Relaxed structures: Mn2AlSi

Films of Mn2AlSi with (100) faces were cut to different thicknesses. Each has the bulk's composition, and bare surfaces. Indices refer to the conventional cell of the ordered crystal (I4/mmm). The in-plane lattice was held at the bulk's, and all atoms relaxed.

Mn2AlSi (I4/mmm), spin-polarized, relaxed in PBEsol:
{"group": "I4/mmm", "cell": {"a": 3.728, "c": 6.825}, "sites": [["Al", "2a", 0, 0, 0], ["Mn", "4d", 0, 0.5, 0.25], ["Si", "2b", 0, 0, 0.5]]}

Mn2AlSi (I4/mmm), spin-polarized, relaxed in r2SCAN+rVV10:
{"group": "I4/mmm", "cell": {"a": 3.707, "c": 7.151}, "sites": [["Al", "2a", 0, 0, 0], ["Mn", "4d", 0, 0.5, 0.25], ["Si", "2b", 0, 0, 0.5]]}

The (100) surface of Mn2AlSi (I4/mmm), 3.7 Å film, spin-polarized, relaxed in r2SCAN:
8
Lattice="7.1758 0 0 0 3.7129 0 0 0 14.8644" pbc="T T F"
Al 3.588 1.856 6.183
Mn 1.609 0 6.386
Mn 5.567 0 6.386
Si 0 1.856 6.754
Si 3.588 0 8.11
Mn 1.979 1.856 8.478
Mn 5.197 1.856 8.478
Al 0 0 8.681

The (100) surface of Mn2AlSi (I4/mmm), 3.7 Å film, spin-polarized, relaxed in PBEsol:
8
Lattice="6.8248 0 0 0 3.7284 0 0 0 14.8644" pbc="T T F"
Al 3.412 1.864 6.235
Mn 1.543 0 6.527
Mn 5.282 0 6.527
Si 0 1.864 6.684
Si 3.412 0 8.18
Mn 1.87 1.864 8.338
Mn 4.955 1.864 8.338
Al 0 0 8.629

The (100) surface of Mn2AlSi (I4/mmm), 3.7 Å film, spin-polarized, relaxed in r2SCAN+rVV10:
8
Lattice="7.1533 0 0 0 3.7058 0 0 0 14.8644" pbc="T T F"
Al 3.577 1.853 6.179
Mn 1.605 0 6.388
Mn 5.548 0 6.388
Si 0 1.853 6.751
Si 3.577 0 8.113
Mn 1.971 1.853 8.477
Mn 5.182 1.853 8.477
Al 0 0 8.685

The (100) surface of Mn2AlSi (I4/mmm), 5.6 Å film, spin-polarized, relaxed in r2SCAN:
12
Lattice="7.1758 0 0 0 3.7129 0 0 0 16.7288" pbc="T T F"
Al 3.588 1.856 6.319
Mn 1.711 0 6.387
Mn 5.465 0 6.387
Si 0 1.856 6.547
Al 0 0 8.364
Si 3.588 0 8.364
Mn 1.896 1.856 8.364
Mn 5.28 1.856 8.364
Si 0 1.856 10.182
Mn 1.711 0 10.342
Mn 5.465 0 10.342
Al 3.588 1.856 10.41

The (100) surface of Mn2AlSi (I4/mmm), 5.6 Å film, spin-polarized, relaxed in PBEsol:
12
Lattice="6.8248 0 0 0 3.7284 0 0 0 16.7288" pbc="T T F"
Al 3.412 1.864 6.259
Mn 1.633 0 6.5
Mn 5.192 0 6.5
Si 0 1.864 6.553
Al 0 0 8.364
Si 3.412 0 8.364
Mn 1.852 1.864 8.364
Mn 4.973 1.864 8.364
Mn 1.633 0 10.229
Mn 5.192 0 10.229
Si 0 1.864 10.176
Al 3.412 1.864 10.47

The (100) surface of Mn2AlSi (I4/mmm), 5.6 Å film, spin-polarized, relaxed in r2SCAN+rVV10:
12
Lattice="7.1533 0 0 0 3.7058 0 0 0 16.7288" pbc="T T F"
Al 3.577 1.853 6.311
Mn 1.705 0 6.394
Mn 5.449 0 6.394
Si 0 1.853 6.548
Al 0 0 8.364
Si 3.577 0 8.364
Mn 1.897 1.853 8.364
Mn 5.256 1.853 8.364
Si 0 1.853 10.181
Mn 1.705 0 10.334
Mn 5.449 0 10.334
Al 3.577 1.853 10.417

The (100) surface of Mn2AlSi (I4/mmm), 7.5 Å film, spin-polarized, relaxed in r2SCAN:
16
Lattice="7.1758 0 0 0 3.7129 0 0 0 18.5932" pbc="T T F"
Al 3.588 1.856 6.276
Mn 1.695 0 6.401
Mn 5.481 0 6.401
Si 0 1.856 6.554
Si 3.588 0 8.266
Mn 1.87 1.856 8.343
Mn 5.305 1.856 8.343
Al 0 0 8.384
Al 3.588 1.856 10.209
Mn 1.718 0 10.25
Mn 5.458 0 10.25
Si 0 1.856 10.328
Si 3.588 0 12.039
Mn 1.893 1.856 12.193
Mn 5.283 1.856 12.193
Al 0 0 12.317

The (100) surface of Mn2AlSi (I4/mmm), 7.5 Å film, spin-polarized, relaxed in PBEsol:
16
Lattice="6.8248 0 0 0 3.7284 0 0 0 18.5932" pbc="T T F"
Al 3.412 1.864 6.269
Mn 1.622 0 6.521
Mn 5.203 0 6.521
Si 0 1.864 6.519
Si 3.412 0 8.276
Al 0 0 8.39
Mn 1.756 1.864 8.36
Mn 5.068 1.864 8.36
Mn 1.656 0 10.234
Mn 5.169 0 10.234
Al 3.412 1.864 10.203
Si 0 1.864 10.318
Si 3.412 0 12.074
Mn 1.79 1.864 12.072
Mn 5.035 1.864 12.072
Al 0 0 12.324

The (100) surface of Mn2AlSi (I4/mmm), 7.5 Å film, spin-polarized, relaxed in r2SCAN+rVV10:
16
Lattice="7.1533 0 0 0 3.7058 0 0 0 18.5932" pbc="T T F"
Al 3.577 1.853 6.275
Mn 1.691 0 6.405
Mn 5.463 0 6.405
Si 0 1.853 6.553
Si 3.577 0 8.269
Mn 1.864 1.853 8.345
Mn 5.289 1.853 8.345
Al 0 0 8.385
Mn 1.712 0 10.248
Mn 5.441 0 10.248
Al 3.577 1.853 10.209
Si 0 1.853 10.324
Si 3.577 0 12.04
Mn 1.886 1.853 12.188
Mn 5.267 1.853 12.188
Al 0 0 12.318
